Relaxed structures: Eu2CuAu3Ge4

In Eu2CuAu3Ge4, every Ge atom was replaced by Si, Sn or Pb. Each began in the structure of Eu2CuAu3Ge4, and the atoms and the lattice relaxed within its symmetry.

Eu2CuAu3Sn4 (C222), held on the lattice of Eu2CuAu3Ge4, spin-polarized, relaxed in PBEsol (VASP):
{"group": "C222", "cell": {"a": 6.102, "b": 10.369, "c": 6.106}, "sites": [["Au", "2a", 0, 0, 0], ["Au", "2b", 0, 0.5, 0], ["Au", "2c", 0, 0.5, 0.5], ["Cu", "2d", 0, 0, 0.5], ["Eu", "4k", 0.25, 0.25, 0.7562], ["Sn", "8l", 0.2367, 0.1283, 0.2626]]}
